Relaxed structures: Zr2GaB

Biaxial strain was applied to Zr2GaB in the (11-20) plane. Positive strain is tensile. Indices refer to the conventional cell of the ordered crystal (R-3m). The atoms and the rest of the lattice relaxed, so that the only stress is the imposed one.

Zr2GaB (R-3m), relaxed in r2SCAN+SOC:
{"group": "R-3m", "cell": {"a": 3.472, "c": 20.361}, "sites": [["B", "3b", 0, 0, 0.5], ["Ga", "3a", 0, 0, 0], ["Zr", "6c", 0, 0, 0.2321]]}

Zr2GaB (R-3m), relaxed in HSE06:
{"group": "R-3m", "cell": {"a": 3.443, "c": 20.683}, "sites": [["B", "3b", 0, 0, 0.5], ["Ga", "3a", 0, 0, 0], ["Zr", "6c", 0, 0, 0.2309]]}

Zr2GaB (R-3m), -1% biaxial strain in the (11-20) plane, relaxed in r2SCAN:
{"group": "C2/m", "cell": {"a": 5.952, "b": 3.495, "c": 7.008, "beta": 106.44}, "sites": [["B", "2d", 0, 0.5, 0.5], ["Ga", "2a", 0, 0, 0], ["Zr", "4i", 0.2328, 0, 0.6974]]}

Zr2GaB (R-3m), -1% biaxial strain in the (11-20) plane, relaxed in PBEsol:
{"group": "C2/m", "cell": {"a": 5.887, "b": 3.457, "c": 6.951, "beta": 106.4}, "sites": [["B", "2d", 0, 0.5, 0.5], ["Ga", "2a", 0, 0, 0], ["Zr", "4i", 0.2328, 0, 0.6977]]}

Zr2GaB (R-3m), -1% biaxial strain in the (11-20) plane, relaxed in r2SCAN+SOC:
{"group": "C2/m", "cell": {"a": 5.953, "b": 3.495, "c": 7.006, "beta": 106.45}, "sites": [["B", "2d", 0, 0.5, 0.5], ["Ga", "2a", 0, 0, 0], ["Zr", "4i", 0.2328, 0, 0.6975]]}

Zr2GaB (R-3m), -1% biaxial strain in the (11-20) plane, relaxed in HSE06:
{"group": "C2/m", "cell": {"a": 5.902, "b": 3.464, "c": 7.109, "beta": 106.07}, "sites": [["B", "2d", 0, 0.5, 0.5], ["Ga", "2a", 0, 0, 0], ["Zr", "4i", 0.2316, 0, 0.6943]]}

Zr2GaB (R-3m), -0.5% biaxial strain in the (11-20) plane, relaxed in r2SCAN:
{"group": "C2/m", "cell": {"a": 5.982, "b": 3.483, "c": 7.044, "beta": 106.44}, "sites": [["B", "2d", 0, 0.5, 0.5], ["Ga", "2a", 0, 0, 0], ["Zr", "4i", 0.2324, 0, 0.6968]]}

Zr2GaB (R-3m), -0.5% biaxial strain in the (11-20) plane, relaxed in PBEsol:
{"group": "C2/m", "cell": {"a": 5.916, "b": 3.445, "c": 6.986, "beta": 106.4}, "sites": [["B", "2d", 0, 0.5, 0.5], ["Ga", "2a", 0, 0, 0], ["Zr", "4i", 0.2324, 0, 0.697]]}

Zr2GaB (R-3m), -0.5% biaxial strain in the (11-20) plane, relaxed in r2SCAN+SOC:
{"group": "C2/m", "cell": {"a": 5.983, "b": 3.483, "c": 7.042, "beta": 106.45}, "sites": [["B", "2d", 0, 0.5, 0.5], ["Ga", "2a", 0, 0, 0], ["Zr", "4i", 0.2324, 0, 0.6968]]}

Zr2GaB (R-3m), -0.5% biaxial strain in the (11-20) plane, relaxed in HSE06:
{"group": "C2/m", "cell": {"a": 5.932, "b": 3.453, "c": 7.145, "beta": 106.07}, "sites": [["B", "2d", 0, 0.5, 0.5], ["Ga", "2a", 0, 0, 0], ["Zr", "4i", 0.2313, 0, 0.6934]]}

Zr2GaB (R-3m), +0.5% biaxial strain in the (11-20) plane, relaxed in r2SCAN:
{"group": "C2/m", "cell": {"a": 6.042, "b": 3.46, "c": 7.114, "beta": 106.44}, "sites": [["B", "2d", 0, 0.5, 0.5], ["Ga", "2a", 0, 0, 0], ["Zr", "4i", 0.2317, 0, 0.6954]]}

Zr2GaB (R-3m), +0.5% biaxial strain in the (11-20) plane, relaxed in PBEsol:
{"group": "C2/m", "cell": {"a": 5.976, "b": 3.421, "c": 7.057, "beta": 106.4}, "sites": [["B", "2d", 0, 0.5, 0.5], ["Ga", "2a", 0, 0, 0], ["Zr", "4i", 0.2318, 0, 0.6957]]}

Zr2GaB (R-3m), +0.5% biaxial strain in the (11-20) plane, relaxed in r2SCAN+SOC:
{"group": "C2/m", "cell": {"a": 6.043, "b": 3.46, "c": 7.112, "beta": 106.45}, "sites": [["B", "2d", 0, 0.5, 0.5], ["Ga", "2a", 0, 0, 0], ["Zr", "4i", 0.2317, 0, 0.6955]]}

Zr2GaB (R-3m), +0.5% biaxial strain in the (11-20) plane, relaxed in HSE06:
{"group": "C2/m", "cell": {"a": 5.991, "b": 3.431, "c": 7.216, "beta": 106.07}, "sites": [["B", "2d", 0, 0.5, 0.5], ["Ga", "2a", 0, 0, 0], ["Zr", "4i", 0.2302, 0, 0.6913]]}

Zr2GaB (R-3m), +1% biaxial strain in the (11-20) plane, relaxed in r2SCAN:
{"group": "C2/m", "cell": {"a": 6.072, "b": 3.449, "c": 7.15, "beta": 106.44}, "sites": [["B", "2d", 0, 0.5, 0.5], ["Ga", "2a", 0, 0, 0], ["Zr", "4i", 0.2313, 0, 0.6947]]}

Zr2GaB (R-3m), +1% biaxial strain in the (11-20) plane, relaxed in PBEsol:
{"group": "C2/m", "cell": {"a": 6.006, "b": 3.41, "c": 7.092, "beta": 106.4}, "sites": [["B", "2d", 0, 0.5, 0.5], ["Ga", "2a", 0, 0, 0], ["Zr", "4i", 0.2315, 0, 0.695]]}

Zr2GaB (R-3m), +1% biaxial strain in the (11-20) plane, relaxed in r2SCAN+SOC:
{"group": "C2/m", "cell": {"a": 6.073, "b": 3.449, "c": 7.148, "beta": 106.45}, "sites": [["B", "2d", 0, 0.5, 0.5], ["Ga", "2a", 0, 0, 0], ["Zr", "4i", 0.2313, 0, 0.6948]]}

Zr2GaB (R-3m), +1% biaxial strain in the (11-20) plane, relaxed in HSE06:
{"group": "C2/m", "cell": {"a": 6.021, "b": 3.418, "c": 7.252, "beta": 106.07}, "sites": [["B", "2d", 0, 0.5, 0.5], ["Ga", "2a", 0, 0, 0], ["Zr", "4i", 0.2293, 0, 0.69]]}

Zr2GaB (R-3m), +1% biaxial strain in the (11-20) plane, other dimensions held, relaxed in r2SCAN:
{"group": "C2/m", "cell": {"a": 6.072, "b": 3.471, "c": 7.15, "beta": 106.44}, "sites": [["B", "2d", 0, 0.5, 0.5], ["Ga", "2a", 0, 0, 0], ["Zr", "4i", 0.2314, 0, 0.6946]]}

Zr2GaB (R-3m), +1% biaxial strain in the (11-20) plane, other dimensions held, relaxed in PBEsol:
{"group": "C2/m", "cell": {"a": 6.006, "b": 3.433, "c": 7.092, "beta": 106.4}, "sites": [["B", "2d", 0, 0.5, 0.5], ["Ga", "2a", 0, 0, 0], ["Zr", "4i", 0.2315, 0, 0.6949]]}

Zr2GaB (R-3m), +1% biaxial strain in the (11-20) plane, other dimensions held, relaxed in r2SCAN+SOC:
{"group": "C2/m", "cell": {"a": 6.073, "b": 3.472, "c": 7.148, "beta": 106.45}, "sites": [["B", "2d", 0, 0.5, 0.5], ["Ga", "2a", 0, 0, 0], ["Zr", "4i", 0.2314, 0, 0.6946]]}

Zr2GaB (R-3m), +1% biaxial strain in the (11-20) plane, other dimensions held, relaxed in HSE06:
{"group": "C2/m", "cell": {"a": 6.021, "b": 3.442, "c": 7.252, "beta": 106.07}, "sites": [["B", "2d", 0, 0.5, 0.5], ["Ga", "2a", 0, 0, 0], ["Zr", "4i", 0.2296, 0, 0.6899]]}
